Relaxed structures: Ta4NbWP6

One point defect at a time was put into Ta4NbWP6: P vacancy (next to 2 Nb, 3 Ta and 1 W); P vacancy (next to 1 Nb and 5 Ta); Nb-on-Ta antisite (site 2 of 4). The perfect cell has 36 atoms. Its lattice was held, and the atoms relaxed.

Ta4NbWP6 (Imm2), relaxed in r2SCAN:
{"group": "Imm2", "cell": {"a": 3.302, "b": 6.577, "c": 17.205}, "sites": [["Nb", "2a", 0, 0, 0.7799], ["P", "4d", 0, 0.2463, 0.3346], ["P", "4d", 0, 0.2499, 0.667], ["P", "4d", 0, 0.2548, 0.9986], ["Ta", "2a", 0, 0, 0.1097], ["Ta", "2b", 0, 0.5, 0.1101], ["Ta", "2b", 0, 0.5, 0.4437], ["Ta", "2b", 0, 0.5, 0.7786], ["W", "2a", 0, 0, 0.4443]]}

Ta4NbWP6 (Imm2), relaxed in PBEsol:
{"group": "Imm2", "cell": {"a": 3.27, "b": 6.576, "c": 17.028}, "sites": [["Nb", "2b", 0, 0.5, 0.7798], ["P", "4d", 0, 0.2455, 0.9986], ["P", "4d", 0, 0.2503, 0.6671], ["P", "4d", 0, 0.2529, 0.3343], ["Ta", "2a", 0, 0, 0.1103], ["Ta", "2a", 0, 0, 0.4438], ["Ta", "2a", 0, 0, 0.7787], ["Ta", "2b", 0, 0.5, 0.1098], ["W", "2b", 0, 0.5, 0.4442]]}

Ta4NbWP6 (Imm2), relaxed in r2SCAN+D3(BJ):
{"group": "Imm2", "cell": {"a": 3.284, "b": 6.56, "c": 17.102}, "sites": [["Nb", "2b", 0, 0.5, 0.7799], ["P", "4d", 0, 0.2453, 0.9986], ["P", "4d", 0, 0.2501, 0.667], ["P", "4d", 0, 0.2535, 0.3345], ["Ta", "2a", 0, 0, 0.1102], ["Ta", "2a", 0, 0, 0.4438], ["Ta", "2a", 0, 0, 0.7786], ["Ta", "2b", 0, 0.5, 0.1097], ["W", "2b", 0, 0.5, 0.4443]]}

A neutral P vacancy (next to 2 Nb, 3 Ta and 1 W) in Ta4NbWP6 (Imm2), 36-atom cell, relaxed in r2SCAN:
35
Lattice="-3.3025 -6.5773 0 1.6512 3.2887 -8.6023 6.605 -6.5773 0" pbc="T T T"
P 4.942 -8.21 -8.586
P 1.654 -4.974 -8.574
P 1.642 -1.624 -8.59
P 4.97 -1.62 -8.569
P 4.99 -4.974 -8.532
P 1.608 1.59 -8.538
W -0.011 -0.073 -7.656
W 3.318 -6.577 -7.636
Ta -0.01 -3.308 -7.638
Ta 3.306 -3.29 -7.632
Ta 6.607 -3.285 -7.568
W 3.293 -0.004 -7.644
P -0.056 -4.963 -5.753
P 0.002 -1.618 -5.782
P 3.314 -8.181 -5.736
P 3.359 -4.943 -5.747
P 3.296 -1.612 -5.745
Nb 4.927 -9.818 -4.823
Ta 1.655 -6.557 -4.798
Ta 5.006 -6.582 -4.824
Nb 1.645 -3.294 -4.823
Nb 4.985 -3.225 -4.812
Ta 1.609 -0.024 -4.814
P 1.654 -8.21 -2.865
P 4.95 -8.209 -2.881
P -1.679 -4.93 -2.916
P 1.653 -4.931 -2.875
P 4.981 -4.926 -2.912
P 1.652 -1.648 -2.879
Ta 3.304 -9.858 -1.889
Ta -0.012 -6.575 -1.895
Ta 3.316 -6.567 -1.88
Ta -0.013 -3.294 -1.902
Ta 3.314 -3.292 -1.9
Ta -0.004 -0.009 -1.885

A neutral P vacancy (next to 2 Nb, 3 Ta and 1 W) in Ta4NbWP6 (Imm2), 36-atom cell, relaxed in PBEsol:
35
Lattice="-3.2702 -6.576 0 1.6351 3.288 -8.514 6.5403 -6.576 0" pbc="T T T"
P 4.891 -8.208 -8.497
P 1.638 -4.969 -8.488
P 1.626 -1.622 -8.502
P 4.925 -1.622 -8.48
P 1.595 1.592 -8.455
P 4.939 -4.969 -8.448
W 3.284 -6.574 -7.555
Ta -0.008 -3.305 -7.562
Ta 3.273 -3.287 -7.555
W -0.012 -0.066 -7.573
W 3.263 -0.005 -7.564
Ta 6.543 -3.293 -7.491
P 3.284 -8.186 -5.673
P -0.051 -4.957 -5.69
P 3.322 -4.937 -5.683
P 0 -1.627 -5.716
P 3.262 -1.615 -5.68
Nb 4.88 -9.827 -4.771
Ta 4.96 -6.572 -4.776
Nb 1.629 -3.294 -4.771
Nb 4.933 -3.232 -4.759
Ta 1.589 -0.014 -4.766
Ta 1.639 -6.557 -4.749
P 4.901 -8.209 -2.859
P -1.662 -4.929 -2.884
P 4.931 -4.924 -2.881
P 1.636 -1.646 -2.855
P 1.638 -8.211 -2.84
P 1.636 -4.929 -2.847
Ta 3.271 -9.855 -1.869
Ta -0.011 -6.574 -1.878
Ta 3.284 -6.566 -1.862
Ta -0.013 -3.292 -1.886
Ta 3.281 -3.292 -1.883
Ta -0.004 -0.01 -1.866

A neutral P vacancy (next to 2 Nb, 3 Ta and 1 W) in Ta4NbWP6 (Imm2), 36-atom cell, relaxed in r2SCAN+D3(BJ):
35
Lattice="-3.2836 -6.5601 0 1.6418 3.28 -8.5508 6.5672 -6.5601 0" pbc="T T T"
P 4.912 -8.189 -8.534
P 1.645 -4.959 -8.524
P 4.962 -4.96 -8.48
P 1.633 -1.619 -8.538
P 4.943 -1.618 -8.517
P 1.598 1.586 -8.487
W 3.298 -6.558 -7.591
Ta -0.01 -3.3 -7.594
Ta 3.287 -3.281 -7.588
W -0.011 -0.071 -7.603
W 3.275 -0.005 -7.599
Ta 6.57 -3.28 -7.517
P 3.296 -8.156 -5.7
P -0.056 -4.949 -5.718
P 3.341 -4.928 -5.711
P 0.001 -1.622 -5.745
P 3.277 -1.608 -5.709
Nb 4.894 -9.796 -4.796
Ta 4.984 -6.561 -4.799
Ta 1.645 -6.539 -4.769
Nb 1.636 -3.286 -4.794
Nb 4.96 -3.218 -4.784
Ta 1.595 -0.02 -4.789
P 4.921 -8.188 -2.866
P -1.671 -4.917 -2.9
P 1.644 -4.918 -2.857
P 4.953 -4.913 -2.896
P 1.643 -1.643 -2.864
P 1.645 -8.188 -2.849
Ta 3.285 -9.832 -1.877
Ta -0.012 -6.557 -1.885
Ta 3.298 -6.55 -1.868
Ta -0.014 -3.285 -1.892
Ta 3.295 -3.284 -1.889
Ta -0.004 -0.009 -1.874

A neutral P vacancy (next to 1 Nb and 5 Ta) in Ta4NbWP6 (Imm2), 36-atom cell, relaxed in r2SCAN:
35
Lattice="-3.3025 -6.5773 0 1.6512 3.2887 -8.6023 6.605 -6.5773 0" pbc="T T T"
P 1.65 -4.96 -8.575
P 4.957 -4.963 -8.583
P 1.651 -1.614 -8.578
P 1.65 1.608 -8.576
W 3.314 0 -7.653
W 3.305 -6.57 -7.643
W 6.592 -6.585 -7.646
Ta -0.011 -3.288 -7.646
Ta 3.316 -3.283 -7.639
Ta 6.602 -3.297 -7.63
P 3.306 -8.197 -5.763
P 0 -4.958 -5.757
P -0.012 -1.619 -5.761
P 3.312 -1.619 -5.762
P 3.33 -4.954 -5.723
P 6.577 -4.963 -5.721
Nb 4.945 -9.87 -4.807
Ta 1.659 -6.572 -4.788
Ta 4.949 -6.613 -4.761
Nb 1.656 -3.289 -4.815
Nb 4.957 -3.258 -4.796
Ta 1.648 0 -4.792
P 1.65 -8.236 -2.873
P 4.954 -8.214 -2.865
P -1.701 -4.942 -2.865
P 1.7 -4.924 -2.866
P 1.652 -1.647 -2.86
Ta 3.283 -9.836 -1.907
Ta 0.006 -6.566 -1.892
Ta 3.318 -6.604 -1.907
Ta -0.007 -3.299 -1.898
Ta 3.323 -3.247 -1.898
Ta -0.015 -0.04 -1.892
P 3.277 -11.477 -0.017
P 3.329 -4.897 -0.017

A neutral P vacancy (next to 1 Nb and 5 Ta) in Ta4NbWP6 (Imm2), 36-atom cell, relaxed in PBEsol:
35
Lattice="-3.2702 -6.576 0 1.6351 3.288 -8.514 6.5403 -6.576 0" pbc="T T T"
P 1.635 -4.958 -8.491
P 4.908 -4.961 -8.502
P 1.635 -1.616 -8.49
P 1.634 1.61 -8.491
W 3.273 -6.568 -7.56
W 6.527 -6.583 -7.564
Ta -0.011 -3.287 -7.567
Ta 3.285 -3.283 -7.562
W 3.282 -0.001 -7.572
Ta 6.537 -3.297 -7.55
P 3.274 -8.199 -5.696
P -0.001 -4.952 -5.695
P 6.513 -4.957 -5.659
P 3.297 -4.946 -5.662
P -0.015 -1.622 -5.695
P 3.282 -1.625 -5.697
Nb 4.898 -9.868 -4.757
Nb 1.638 -3.287 -4.765
Ta 1.642 -6.57 -4.741
Ta 4.9 -6.605 -4.705
Nb 4.909 -3.262 -4.739
Ta 1.633 -0.002 -4.745
P 1.636 -8.226 -2.846
P 4.902 -8.222 -2.837
P -1.682 -4.94 -2.839
P 1.681 -4.921 -2.84
P 1.636 -1.648 -2.833
Ta 3.243 -9.843 -1.893
Ta 0.005 -6.564 -1.875
Ta 3.293 -6.595 -1.892
Ta 6.519 -6.609 -1.878
Ta -0.006 -3.298 -1.881
Ta 3.296 -3.253 -1.884
P 3.246 -11.477 -0.015
P 3.296 -4.898 -0.016

A neutral P vacancy (next to 1 Nb and 5 Ta) in Ta4NbWP6 (Imm2), 36-atom cell, relaxed in r2SCAN+D3(BJ):
35
Lattice="-3.2836 -6.5601 0 1.6418 3.28 -8.5508 6.5672 -6.5601 0" pbc="T T T"
P 1.641 -4.946 -8.525
P 4.928 -4.95 -8.534
P 1.642 -1.611 -8.526
P 1.64 1.604 -8.525
W 3.286 -6.552 -7.596
W 6.554 -6.567 -7.6
Ta -0.012 -3.279 -7.601
Ta 3.298 -3.275 -7.594
Ta 6.564 -3.288 -7.584
W 3.295 -0.001 -7.607
P 3.287 -8.176 -5.726
P 0 -4.943 -5.723
P 3.312 -4.939 -5.687
P 6.538 -4.949 -5.685
P -0.014 -1.615 -5.725
P 3.294 -1.618 -5.726
Nb 4.917 -9.845 -4.779
Ta 1.649 -6.554 -4.76
Nb 1.645 -3.28 -4.786
Nb 4.929 -3.252 -4.758
Ta 1.639 -0.001 -4.764
Ta 4.921 -6.594 -4.724
P 1.641 -8.207 -2.856
P 4.924 -8.201 -2.848
P -1.693 -4.929 -2.849
P 1.692 -4.91 -2.85
P 1.643 -1.643 -2.843
Ta 3.256 -9.814 -1.9
Ta 3.307 -6.583 -1.9
Ta 6.546 -6.598 -1.885
Ta 0.005 -6.547 -1.881
Ta -0.006 -3.291 -1.887
Ta 3.31 -3.239 -1.89
P 3.258 -11.447 -0.018
P 3.31 -4.885 -0.018

A neutral Nb-on-Ta antisite (site 2 of 4) in Ta4NbWP6 (Imm2), 36-atom cell, relaxed in r2SCAN:
36
Lattice="-3.3025 -6.5773 0 1.6512 3.2887 -8.6023 6.605 -6.5773 0" pbc="T T T"
P 4.953 -8.187 -8.575
P 1.65 -4.963 -8.578
P 4.955 -4.964 -8.578
P 1.65 -1.613 -8.578
P 4.955 -1.614 -8.578
P 1.651 1.609 -8.575
W 3.302 -6.576 -7.645
Ta -0.001 -3.288 -7.632
Ta 3.302 -3.289 -7.635
Ta 6.606 -3.289 -7.632
W 0 0 -7.643
W 3.303 -0.001 -7.645
P 3.302 -8.197 -5.757
P 0 -4.958 -5.757
P 3.302 -4.957 -5.757
P 6.605 -4.959 -5.755
P 0 -1.619 -5.755
P 3.303 -1.62 -5.757
Ta 1.651 -6.577 -4.794
Ta 4.951 -6.577 -4.793
Nb -1.651 -3.289 -4.817
Nb 1.652 -3.289 -4.817
Nb 4.953 -3.288 -4.817
Ta 1.654 0 -4.793
P 1.651 -8.223 -2.872
P 4.952 -8.225 -2.874
P -1.649 -4.93 -2.874
P 1.651 -4.932 -2.872
P 4.952 -4.93 -2.874
P 1.653 -1.647 -2.874
Ta 3.302 -9.866 -1.895
Ta 0 -6.577 -1.89
Ta 3.302 -6.577 -1.89
Ta 0 -3.289 -1.895
Ta 3.302 -3.289 -1.895
Nb 0 0 -1.887

A neutral Nb-on-Ta antisite (site 2 of 4) in Ta4NbWP6 (Imm2), 36-atom cell, relaxed in PBEsol:
36
Lattice="-3.2702 -6.576 0 1.6351 3.288 -8.514 6.5403 -6.576 0" pbc="T T T"
P 4.905 -8.189 -8.49
P 1.634 -4.96 -8.491
P 4.907 -4.961 -8.491
P 1.634 -1.615 -8.491
P 4.907 -1.616 -8.491
P 1.635 1.613 -8.49
W 3.27 -6.575 -7.564
Ta -0.002 -3.288 -7.555
Ta 3.27 -3.288 -7.557
Ta 6.542 -3.288 -7.555
W 0 0 -7.562
W 3.271 -0.001 -7.564
P 3.27 -8.2 -5.694
P 0 -4.952 -5.694
P 3.27 -4.951 -5.694
P 6.54 -4.953 -5.692
P 0 -1.623 -5.692
P 3.27 -1.625 -5.694
Nb -1.635 -3.288 -4.764
Nb 1.635 -3.288 -4.764
Nb 4.905 -3.288 -4.764
Ta 1.635 -6.576 -4.745
Ta 4.903 -6.576 -4.744
Ta 1.637 0 -4.744
P 1.635 -8.222 -2.845
P 4.905 -8.223 -2.846
P -1.635 -4.929 -2.846
P 1.635 -4.93 -2.845
P 4.905 -4.93 -2.846
P 1.635 -1.646 -2.846
Ta 3.27 -9.864 -1.877
Ta 0 -6.576 -1.872
Ta 3.27 -6.576 -1.872
Ta 0 -3.288 -1.877
Ta 3.27 -3.288 -1.877
Nb 0 0 -1.87

A neutral Nb-on-Ta antisite (site 2 of 4) in Ta4NbWP6 (Imm2), 36-atom cell, relaxed in r2SCAN+D3(BJ):
36
Lattice="-3.2836 -6.5601 0 1.6418 3.28 -8.5508 6.5672 -6.5601 0" pbc="T T T"
P 4.925 -8.166 -8.524
P 4.927 -4.951 -8.527
P 1.64 -4.949 -8.527
P 1.641 -1.61 -8.527
P 4.927 -1.611 -8.527
P 1.642 1.606 -8.524
W 3.283 -6.559 -7.598
Ta -0.001 -3.28 -7.587
Ta 3.284 -3.28 -7.59
Ta 6.569 -3.28 -7.587
W 0 0 -7.597
W 3.284 -0.001 -7.598
P 3.283 -8.177 -5.722
P 0 -4.943 -5.722
P 3.283 -4.943 -5.722
P 6.567 -4.944 -5.72
P 0 -1.616 -5.72
P 3.284 -1.617 -5.722
Ta 1.642 -6.56 -4.765
Ta 4.923 -6.56 -4.764
Nb -1.642 -3.28 -4.787
Nb 1.642 -3.28 -4.787
Nb 4.925 -3.28 -4.787
Ta 1.644 0 -4.764
P 1.642 -8.202 -2.856
P 4.924 -8.203 -2.857
P -1.64 -4.917 -2.857
P 1.642 -4.919 -2.856
P 4.924 -4.917 -2.857
P 1.643 -1.643 -2.857
Ta 3.284 -9.84 -1.884
Ta 0 -6.56 -1.879
Ta 3.283 -6.56 -1.879
Ta 0 -3.28 -1.884
Ta 3.284 -3.28 -1.884
Nb 0 0 -1.876
